Relaxed structures: Ru2Ni

Biaxial strain was applied to Ru2Ni in the (0001) plane. Positive strain is tensile. Indices refer to the conventional cell of the ordered crystal (P-3m1). On the cubic axes of the simpler crystal in which Ni and Ru aren't told apart, (0001) is of the type {111}. The atoms and the rest of the lattice relaxed, so that the only stress is the imposed one.

Ru2Ni (P-3m1), relaxed in TM (VASP):
{"group": "P-3m1", "cell": {"a": 2.641, "c": 6.319}, "sites": [["Ni", "1b", 0, 0, 0.5], ["Ru", "2d", "1/3", "2/3", 0.1675]]}

Ru2Ni (P-3m1), relaxed in MS2 (GPAW):
{"group": "P-3m1", "cell": {"a": 2.632, "c": 6.295}, "sites": [["Ni", "1b", 0, 0, 0.5], ["Ru", "2d", "1/3", "2/3", 0.1679]]}

Ru2Ni (P-3m1), +0.8% biaxial strain in the (0001) plane, relaxed in r2SCAN (our DFT code):
{"group": "P-3m1", "cell": {"a": 2.663, "c": 6.293}, "sites": [["Ni", "1b", 0, 0, 0.5], ["Ru", "2d", "1/3", "2/3", 0.1663]]}

Ru2Ni (P-3m1), +0.8% biaxial strain in the (0001) plane, relaxed in PBEsol (our DFT code):
{"group": "P-3m1", "cell": {"a": 2.652, "c": 6.272}, "sites": [["Ni", "1b", 0, 0, 0.5], ["Ru", "2d", "1/3", "2/3", 0.1664]]}

Ru2Ni (P-3m1), +0.8% biaxial strain in the (0001) plane, relaxed in TM (VASP):
{"group": "P-3m1", "cell": {"a": 2.662, "c": 6.294}, "sites": [["Ni", "1b", 0, 0, 0.5], ["Ru", "2d", "1/3", "2/3", 0.1673]]}

Ru2Ni (P-3m1), +0.8% biaxial strain in the (0001) plane, relaxed in MS2 (GPAW):
{"group": "P-3m1", "cell": {"a": 2.653, "c": 6.269}, "sites": [["Ni", "1b", 0, 0, 0.5], ["Ru", "2d", "1/3", "2/3", 0.1678]]}

Ru2Ni (P-3m1), +1.6% biaxial strain in the (0001) plane, relaxed in r2SCAN (our DFT code):
{"group": "P-3m1", "cell": {"a": 2.684, "c": 6.267}, "sites": [["Ni", "1b", 0, 0, 0.5], ["Ru", "2d", "1/3", "2/3", 0.1662]]}

Ru2Ni (P-3m1), +1.6% biaxial strain in the (0001) plane, relaxed in PBEsol (our DFT code):
{"group": "P-3m1", "cell": {"a": 2.673, "c": 6.247}, "sites": [["Ni", "1b", 0, 0, 0.5], ["Ru", "2d", "1/3", "2/3", 0.1663]]}

Ru2Ni (P-3m1), +1.6% biaxial strain in the (0001) plane, relaxed in TM (VASP):
{"group": "P-3m1", "cell": {"a": 2.684, "c": 6.268}, "sites": [["Ni", "1b", 0, 0, 0.5], ["Ru", "2d", "1/3", "2/3", 0.1672]]}

Ru2Ni (P-3m1), +1.6% biaxial strain in the (0001) plane, relaxed in MS2 (GPAW):
{"group": "P-3m1", "cell": {"a": 2.674, "c": 6.243}, "sites": [["Ni", "1b", 0, 0, 0.5], ["Ru", "2d", "1/3", "2/3", 0.1678]]}

Ru2Ni (P-3m1), +2.4% biaxial strain in the (0001) plane, relaxed in r2SCAN (our DFT code):
{"group": "P-3m1", "cell": {"a": 2.706, "c": 6.242}, "sites": [["Ni", "1b", 0, 0, 0.5], ["Ru", "2d", "1/3", "2/3", 0.1662]]}

Ru2Ni (P-3m1), +2.4% biaxial strain in the (0001) plane, relaxed in PBEsol (our DFT code):
{"group": "P-3m1", "cell": {"a": 2.694, "c": 6.221}, "sites": [["Ni", "1b", 0, 0, 0.5], ["Ru", "2d", "1/3", "2/3", 0.1663]]}

Ru2Ni (P-3m1), +2.4% biaxial strain in the (0001) plane, relaxed in TM (VASP):
{"group": "P-3m1", "cell": {"a": 2.705, "c": 6.242}, "sites": [["Ni", "1b", 0, 0, 0.5], ["Ru", "2d", "1/3", "2/3", 0.1672]]}

Ru2Ni (P-3m1), +2.4% biaxial strain in the (0001) plane, relaxed in MS2 (GPAW):
{"group": "P-3m1", "cell": {"a": 2.695, "c": 6.217}, "sites": [["Ni", "1b", 0, 0, 0.5], ["Ru", "2d", "1/3", "2/3", 0.1678]]}

Ru2Ni (P-3m1), +2.4% biaxial strain in the (0001) plane, other dimensions held, relaxed in r2SCAN (our DFT code):
{"group": "P-3m1", "cell": {"a": 2.706, "c": 6.319}, "sites": [["Ni", "1b", 0, 0, 0.5], ["Ru", "2d", "1/3", "2/3", 0.1651]]}

Ru2Ni (P-3m1), +2.4% biaxial strain in the (0001) plane, other dimensions held, relaxed in PBEsol (our DFT code):
{"group": "P-3m1", "cell": {"a": 2.694, "c": 6.298}, "sites": [["Ni", "1b", 0, 0, 0.5], ["Ru", "2d", "1/3", "2/3", 0.1652]]}

Ru2Ni (P-3m1), +2.4% biaxial strain in the (0001) plane, other dimensions held, relaxed in TM (VASP):
{"group": "P-3m1", "cell": {"a": 2.705, "c": 6.319}, "sites": [["Ni", "1b", 0, 0, 0.5], ["Ru", "2d", "1/3", "2/3", 0.1662]]}

Ru2Ni (P-3m1), +2.4% biaxial strain in the (0001) plane, other dimensions held, relaxed in MS2 (GPAW):
{"group": "P-3m1", "cell": {"a": 2.695, "c": 6.295}, "sites": [["Ni", "1b", 0, 0, 0.5], ["Ru", "2d", "1/3", "2/3", 0.1668]]}
